PbGe3Si2N8 (R-3m)

PbGe3Si2N8 was derived from SnGe3Si2N8 (R-3m; itself made from Ge3N4 by substitution) by replacing Sn by Pb.

Structure relaxed by r2SCAN in our DFT code. Also run on that structure: the hybrid HSE06 (our DFT code).

Computing times, on virtual CPUs of a shared AMD EPYC server
Method | k-points | One run
r2SCAN (our DFT code) | 5×5×5 | 30 s on 1 CPU
GLLB-SC (GPAW) | 5×5×5 | not given
MS0 (VASP) | 5×5×5 | not given
DD-r2SCANH (VASP) | 3×3×3 | not given
HSE06 (our DFT code) | 3×3×3 | 41 s on 1 CPU
RPA@r2SCAN (VASP) | n/a | not given
One run is the wall time to compute the 14-atom cell from scratch, at fixed geometry with those k-points, plus any analysis of its bands, orbitals and charges, which differs between methods. One run of DD-r2SCANH (VASP) leaves out the run for its permittivity. The RPA's time for a cell covers about twenty starts of its program, on the primitive cell and several k-meshes, which count as one run.

Spin-orbit coupling is left out of the properties listed below, though the crystal holds Pb. For the thermal conductivity, force constants were fitted to randomly displaced supercells, with k-meshes of their own, for the phonons' Boltzmann equation with three-phonon, four-phonon and isotope scattering. The crystal is perfect, ordered and at its 0 K volume, and conduction and scattering by electrons are left out. With r2SCAN or PBEsol, half of about 90 measured crystals came within a fifth and nine in ten within a factor of 2, not counting the softest and most anharmonic, for which no value is given. Heat that tunnels between modes is added, by Wigner's formula. A random alloy can conduct several times less than an ordered one, and tens of times less if its masses differ widely. A learned potential lacks long-range dipole forces, and is typically 10 to 25% from DFT.

The crystal is trigonal (R-3m). Its primitive cell in fractional coordinates:
a, b, c = 5.892, 5.892, 5.892 Å; α, β, γ = 59.42°, 59.42°, 59.42°
N 0.2479 0.2479 0.2479
N 0.739 0.2462 0.739
N 0.2462 0.739 0.739
N 0.739 0.739 0.2462
N 0.7538 0.261 0.261
N 0.261 0.261 0.7538
N 0.7521 0.7521 0.7521
N 0.261 0.7538 0.261
Si 0.6198 0.6198 0.6198
Si 0.3802 0.3802 0.3802
Ge 0.5 0 0
Ge 0 0 0.5
Ge 0 0.5 0
Pb 0 0 0

At 0 K, r2SCAN finds no imaginary vibration at the zone centre. The RPA's numerical error is about 5 meV per atom in a crystal with a clear gap and 15 in one without, or at times three times that, so it doesn't resolve smaller differences. In RPA@r2SCAN (VASP), at the r2SCAN geometry, this crystal's formation energy from the elements is 0.042 eV/atom.

Property | r2SCAN | HSE06
Band gap (eV) | 1.16 | 1.88
Volume per atom (Å³) | 10.19 | n/a
Mean lattice thermal conductivity at 300 K (W/(m K)) | 13.9 | n/a

In r2SCAN the gap is direct; the valence edge is mainly N p. Local-orbital PBEsol in the program SIESTA disagrees on the band gap, giving 0.60 eV. All-electron PBEsol in the program FLEUR disagrees on the band gap, giving 0.68 eV.